B2NP (Cm)

This crystal was modelled from B2NP (R3m; itself made from BN by substitution) by rearranging the N and P atoms into a pattern of space group Cm.

PBE: plane-wave DFT (Quantum ESPRESSO), gave the structure
HSEsol: hybrid DFT (VASP), at the PBE geometry
PET-OMat-S: machine-learned potential, relaxed for itself

Computing times, on virtual CPUs of a shared server
Method | k-points | One run
PBE (Quantum ESPRESSO) | 5×5×5 | 2.6 min on 2 CPUs
r2SCAN (VASP) | 5×5×5 | not given
HSEsol (VASP) | 3×3×3 | not given
PET-OMat-S | n/a | under 1 s on 1 CPU
One run is the wall time to compute the 16-atom cell from scratch, at fixed geometry with those k-points, plus any analysis of its bands, orbitals and charges, which differs between methods.

The formation energy's elemental references include orthorhombic P.

Property | PBE | HSEsol | PET-OMat-S
Band gap (eV) | 0.17 | 0.77 | n/a
Formation energy (eV/atom) | −0.277 | n/a | −0.315
Volume per atom (Å³) | 9.04 | n/a | 8.99
Bulk modulus (GPa) | n/a | n/a | 177

The PBE gap is so narrow that the bands may be crossed or inverted.

At 0 K, PET-OMat-S finds no imaginary vibration at the zone centre. In PBE another ordering, of space group P-4m2, lies 11 meV/atom lower.

data_B2NP
_symmetry_space_group_name_H-M 'Cm'
_symmetry_Int_Tables_number 8
_cell_length_a 10.099
_cell_length_b 5.807
_cell_length_c 5.927
_cell_angle_alpha 90
_cell_angle_beta 123.64
_cell_angle_gamma 90
loop_
_atom_site_label
_atom_site_fract_x
_atom_site_fract_y
_atom_site_fract_z
B1 0.0463 0 0.0734
B2 0.5057 0 0.023
B3 0.2479 0.2727 0.4736
B4 0.2528 0.2268 0.0201
B5 0.4878 0 0.4602
B6 0.9759 0 0.5063
N1 0.377 0 0.1281
P1 0.8784 0 0.1267
P2 0.1203 0.2459 0.6231
N2 0.1335 0.2381 0.1323
N3 0.8432 0 0.5598
P3 0.3765 0 0.6243